Relaxed structures: RhIn2

The outermost plane of In on both faces of a (10-10) film of RhIn2 was replaced by Mg, Al or Ga. The film has 18 atoms in its cell. They relaxed, at the in-plane lattice that an earlier step gave it.

A (10-10) film of RhIn2, about 13 Å thick, relaxed in PBEsol:
18
Lattice="3.5799 0 0 0 7.3788 0 0 0 24.3978" pbc="T T F"
In 0 1.685 6.556
In 1.79 4.649 6.65
Rh 1.79 7.208 7.321
Rh 0 3.95 8.534
In 1.79 1.937 9.066
In 0 6.725 9.246
In 1.79 4.655 10.499
Rh 1.79 0.143 11.269
In 0 2.253 11.672
In 0 5.943 12.726
Rh 1.79 3.832 13.129
In 1.79 0.965 13.899
In 0 3.035 15.152
In 1.79 5.626 15.332
Rh 0 0.261 15.863
Rh 1.79 3.519 17.077
In 1.79 0.959 17.748
In 0 5.375 17.842

A (10-10) film of RhIn2, about 13 Å thick, with Mg for the outermost In, relaxed in PBEsol:
18
Lattice="3.5799 0 0 0 7.3788 0 0 0 24.2861" pbc="T T F"
Mg 0 1.837 6.705
Mg 1.79 4.754 7.095
Rh 1.79 7.355 7.2
Rh 0 3.792 8.77
In 0 6.631 9.046
In 1.79 1.824 9.069
In 1.79 4.704 10.565
Rh 1.79 0.046 11.158
In 0 2.262 11.52
In 0 5.951 12.766
Rh 1.79 3.735 13.128
In 1.79 1.015 13.721
In 0 2.942 15.24
In 1.79 5.513 15.217
Rh 0 0.103 15.516
Rh 1.79 3.665 17.086
Mg 1.79 1.065 17.191
Mg 0 5.526 17.581

A (10-10) film of RhIn2, about 13 Å thick, with Al for the outermost In, relaxed in PBEsol:
18
Lattice="3.5799 0 0 0 7.3788 0 0 0 24.2861" pbc="T T F"
Al 0 1.769 6.841
Rh 1.79 0.082 7.15
Al 1.79 4.968 7.209
Rh 0 3.816 8.358
In 1.79 1.854 9.14
In 0 6.647 9.095
In 1.79 4.556 10.413
Rh 1.79 0.012 11.2
In 0 2.122 11.682
In 0 5.811 12.604
Rh 1.79 3.701 13.086
In 1.79 0.867 13.873
In 1.79 5.544 15.146
In 0 2.957 15.191
Rh 0 0.126 15.928
Al 1.79 1.279 17.077
Rh 1.79 3.771 17.136
Al 0 5.458 17.445

A (10-10) film of RhIn2, about 13 Å thick, with Ga for the outermost In, relaxed in PBEsol:
18
Lattice="3.5799 0 0 0 7.3788 0 0 0 24.2861" pbc="T T F"
Ga 0 1.763 6.82
Rh 1.79 0.075 7.162
Ga 1.79 4.983 7.181
Rh 0 3.799 8.38
In 1.79 1.854 9.138
In 0 6.647 9.104
In 1.79 4.561 10.408
Rh 1.79 0.018 11.213
In 0 2.125 11.678
In 0 5.814 12.608
Rh 1.79 3.708 13.073
In 1.79 0.872 13.878
In 1.79 5.543 15.148
In 0 2.958 15.182
Rh 0 0.11 15.906
Ga 1.79 1.294 17.105
Rh 1.79 3.764 17.125
Ga 0 5.453 17.466
